Relaxed structures: La8Ir3RhAu3

One point defect at a time was put into La8Ir3RhAu3: La vacancy (6-fold site); Ir vacancy. The perfect cell has 30 atoms. Its lattice was held, and the atoms relaxed.

La8Ir3RhAu3 (R-3m), relaxed in r2SCAN (VASP):
{"group": "R-3m", "cell": {"a": 8.457, "c": 21.505}, "sites": [["Au", "9d", 0, 0.5, 0.5], ["Ir", "9e", 0, 0.5, 0], ["La", "6c", 0, 0, 0.2602], ["La", "18h", 0.0031, 0.5015, 0.7387], ["Rh", "3a", 0, 0, 0]]}

La8Ir3RhAu3 (R-3m), relaxed in PBEsol (Quantum ESPRESSO):
{"group": "R-3m", "cell": {"a": 8.347, "c": 21.191}, "sites": [["Au", "9d", 0, 0.5, 0.5], ["Ir", "9e", 0, 0.5, 0], ["La", "6c", 0, 0, 0.2594], ["La", "18h", 0.0029, 0.5014, 0.7395], ["Rh", "3a", 0, 0, 0]]}

A neutral La vacancy (6-fold site) in La8Ir3RhAu3 (R-3m), 30-atom cell, relaxed in r2SCAN (VASP):
{"group": "R3m", "cell": {"a": 8.457, "c": 43.01}, "sites": [["Au", "9b", 0.0076, 0.5038, 0.7524], ["Au", "9b", 0.2189, 0.4377, 0.5669], ["Ir", "9b", 0.034, 0.517, 0.5102], ["Ir", "9b", 0.1667, 0.3334, 0.3307], ["La", "3a", 0, 0, 0.1398], ["La", "3a", 0, 0, 0.3686], ["La", "3a", 0, 0, 0.6286], ["La", "9b", 0.0094, 0.5047, 0.6272], ["La", "9b", 0.1677, 0.3354, 0.7009], ["La", "9b", 0.1678, 0.3356, 0.2062], ["La", "9b", 0.1706, 0.3412, 0.4695], ["Rh", "3a", 0, 0, 0.5021], ["Rh", "3a", 0, 0, 0.9983]]}

A neutral La vacancy (6-fold site) in La8Ir3RhAu3 (R-3m), 30-atom cell, relaxed in PBEsol (Quantum ESPRESSO):
{"group": "R3m", "cell": {"a": 8.347, "c": 42.382}, "sites": [["Au", "9b", 0.0114, 0.5057, 0.7526], ["Au", "9b", 0.2193, 0.4386, 0.5664], ["Ir", "9b", 0.0002, 0.5001, 0.9974], ["Ir", "9b", 0.041, 0.5205, 0.5108], ["La", "3a", 0, 0, 0.1399], ["La", "3a", 0, 0, 0.3694], ["La", "3a", 0, 0, 0.6277], ["La", "9b", 0.0096, 0.5048, 0.6268], ["La", "9b", 0.1679, 0.3357, 0.7014], ["La", "9b", 0.1685, 0.3369, 0.2066], ["La", "9b", 0.1708, 0.3416, 0.4689], ["Rh", "3a", 0, 0, 0.5019], ["Rh", "3a", 0, 0, 0.9981]]}

A neutral Ir vacancy in La8Ir3RhAu3 (R-3m), 30-atom cell, relaxed in r2SCAN (VASP):
{"group": "C2/m", "cell": {"a": 14.648, "b": 8.457, "c": 15.145, "beta": 108.81}, "sites": [["Au", "4i", 0.2492, 0, 0.2493], ["Au", "8j", 0.0017, 0.2441, 0.7474], ["Ir", "2b", 0, 0.5, 0], ["Ir", "4e", 0.25, 0.25, 0], ["Ir", "4f", 0.25, 0.25, 0.5], ["La", "4i", 0.1274, 0.5, 0.3892], ["La", "4i", 0.1299, 0.5, 0.8898], ["La", "4i", 0.1302, 0, 0.892], ["La", "4i", 0.1352, 0, 0.3871], ["La", "8j", 0.1177, 0.2474, 0.108], ["La", "8j", 0.1236, 0.2624, 0.6116], ["Rh", "2a", 0, 0, 0], ["Rh", "2d", 0, 0.5, 0.5]]}

A neutral Ir vacancy in La8Ir3RhAu3 (R-3m), 30-atom cell, relaxed in PBEsol (Quantum ESPRESSO):
{"group": "C2/m", "cell": {"a": 14.457, "b": 8.347, "c": 14.927, "beta": 108.84}, "sites": [["Au", "4i", 0.2491, 0, 0.2494], ["Au", "8j", 0.0015, 0.2443, 0.7477], ["Ir", "2b", 0, 0.5, 0], ["Ir", "4e", 0.25, 0.25, 0], ["Ir", "4f", 0.25, 0.25, 0.5], ["La", "4i", 0.1272, 0.5, 0.388], ["La", "4i", 0.1295, 0.5, 0.8885], ["La", "4i", 0.1299, 0, 0.891], ["La", "4i", 0.1343, 0, 0.3864], ["La", "8j", 0.1182, 0.2477, 0.1091], ["La", "8j", 0.1235, 0.2621, 0.6123], ["Rh", "2a", 0, 0, 0], ["Rh", "2d", 0, 0.5, 0.5]]}
